Relaxed structures: Ti5NbZn6

Films of Ti5NbZn6 with (001) faces were cut to different thicknesses. Each has the bulk's composition, and bare surfaces. Indices refer to the conventional cell of the ordered crystal (Immm). On the tetragonal axes of the simpler crystal in which Ti and Nb aren't told apart, (001) is of the type {110}. The in-plane lattice was held at the bulk's, and all atoms relaxed.

Ti5NbZn6 (Immm), spin-polarized, relaxed in r2SCAN (doubtful):
{"group": "Immm", "cell": {"a": 3.976, "b": 7.775, "c": 11.945}, "sites": [["Nb", "2d", 0, 0.5, 0], ["Ti", "2a", 0, 0, 0], ["Ti", "4i", 0, 0, 0.3343], ["Ti", "4j", 0, 0.5, 0.3321], ["Zn", "4h", 0, 0.2524, 0.5], ["Zn", "8l", 0, 0.2486, 0.1678]]}

The (001) surface of Ti5NbZn6 (Immm), 5.9 Å film, spin-polarized, relaxed in PBEsol:
12
Lattice="3.9564 0 0 0 7.6325 0 0 0 16.996" pbc="T T F"
Ti 0 3.816 6.536
Ti 0 0 6.628
Zn 1.978 1.938 6.56
Zn 1.978 5.694 6.56
Nb 1.978 0 8.498
Zn 0 1.954 8.498
Ti 1.978 3.816 8.498
Zn 0 5.678 8.498
Ti 0 0 10.368
Zn 1.978 1.938 10.436
Zn 1.978 5.694 10.436
Ti 0 3.816 10.46

The (001) surface of Ti5NbZn6 (Immm), 11.9 Å film, spin-polarized, relaxed in PBEsol:
24
Lattice="3.9564 0 0 0 7.6325 0 0 0 22.9305" pbc="T T F"
Ti 0 3.816 6.524
Ti 0 0 6.643
Zn 1.978 1.929 6.558
Zn 1.978 5.703 6.558
Nb 1.978 0 8.51
Zn 0 1.954 8.5
Ti 1.978 3.816 8.479
Zn 0 5.678 8.5
Ti 0 0 10.422
Zn 1.978 1.931 10.501
Ti 0 3.816 10.504
Zn 1.978 5.702 10.501
Ti 1.978 0 12.427
Zn 0 1.886 12.429
Zn 0 5.747 12.429
Ti 1.978 3.816 12.509
Zn 1.978 1.862 14.431
Nb 0 3.816 14.421
Zn 1.978 5.771 14.431
Ti 0 0 14.452
Ti 1.978 3.816 16.288
Ti 1.978 0 16.406
Zn 0 1.887 16.372
Zn 0 5.745 16.372

The (001) surface of Ti5NbZn6 (Immm), 11.9 Å film, spin-polarized, relaxed in r2SCAN (doubtful):
24
Lattice="3.9765 0 0 0 7.7755 0 0 0 22.9305" pbc="T T F"
Ti 0 3.888 6.518
Ti 0 0 6.588
Zn 1.988 1.957 6.555
Zn 1.988 5.818 6.555
Nb 1.988 0 8.48
Zn 0 1.98 8.499
Ti 1.988 3.888 8.463
Zn 0 5.796 8.499
Ti 0 0 10.437
Zn 1.988 1.964 10.481
Ti 0 3.888 10.504
Zn 1.988 5.812 10.481
Ti 1.988 0 12.426
Zn 0 1.924 12.449
Zn 0 5.851 12.449
Ti 1.988 3.888 12.494
Zn 1.988 1.908 14.431
Zn 1.988 5.867 14.431
Ti 0 0 14.468
Nb 0 3.888 14.45
Ti 1.988 3.888 16.342
Ti 1.988 0 16.413
Zn 0 1.931 16.375
Zn 0 5.845 16.375

The (001) surface of Ti5NbZn6 (Immm), 17.8 Å film, spin-polarized, relaxed in PBEsol:
36
Lattice="3.9564 0 0 0 7.6325 0 0 0 28.865" pbc="T T F"
Ti 0 3.816 6.533
Ti 0 0 6.645
Zn 1.978 1.928 6.562
Zn 1.978 5.705 6.562
Nb 1.978 0 8.512
Zn 0 1.953 8.504
Ti 1.978 3.816 8.484
Zn 0 5.68 8.504
Ti 0 0 10.426
Zn 1.978 1.929 10.503
Ti 0 3.816 10.503
Zn 1.978 5.704 10.503
Ti 1.978 0 12.427
Zn 0 1.887 12.436
Zn 0 5.745 12.436
Ti 1.978 3.816 12.502
Ti 0 0 14.433
Zn 1.978 1.868 14.433
Nb 0 3.816 14.433
Zn 1.978 5.765 14.433
Ti 1.978 0 16.438
Zn 0 1.887 16.429
Ti 1.978 3.816 16.363
Zn 0 5.745 16.429
Ti 0 0 18.439
Zn 1.978 1.929 18.362
Ti 0 3.816 18.362
Zn 1.978 5.704 18.362
Nb 1.978 0 20.353
Zn 0 1.953 20.361
Ti 1.978 3.816 20.381
Zn 0 5.68 20.361
Ti 0 0 22.22
Zn 1.978 1.928 22.303
Ti 0 3.816 22.332
Zn 1.978 5.705 22.303

The (001) surface of Ti5NbZn6 (Immm), 17.8 Å film, spin-polarized, relaxed in r2SCAN (doubtful):
36
Lattice="3.9765 0 0 0 7.7755 0 0 0 28.865" pbc="T T F"
Zn 1.988 1.959 6.536
Ti 0 3.888 6.506
Zn 1.988 5.817 6.536
Ti 0 0 6.578
Ti 1.988 3.888 8.445
Nb 1.988 0 8.457
Zn 0 1.983 8.494
Zn 0 5.792 8.494
Ti 0 0 10.42
Zn 1.988 1.957 10.462
Ti 0 3.888 10.507
Zn 1.988 5.818 10.462
Ti 1.988 0 12.445
Zn 0 1.926 12.434
Zn 0 5.849 12.434
Ti 1.988 3.888 12.46
Ti 0 0 14.433
Zn 1.988 1.925 14.433
Nb 0 3.888 14.433
Zn 1.988 5.85 14.433
Ti 1.988 0 16.42
Zn 0 1.926 16.431
Ti 1.988 3.888 16.405
Zn 0 5.849 16.431
Ti 0 0 18.445
Zn 1.988 1.957 18.403
Ti 0 3.888 18.358
Zn 1.988 5.818 18.403
Nb 1.988 0 20.408
Zn 0 1.983 20.371
Ti 1.988 3.888 20.42
Zn 0 5.792 20.371
Ti 0 0 22.287
Zn 1.988 1.959 22.329
Zn 1.988 5.817 22.329
Ti 0 3.888 22.359
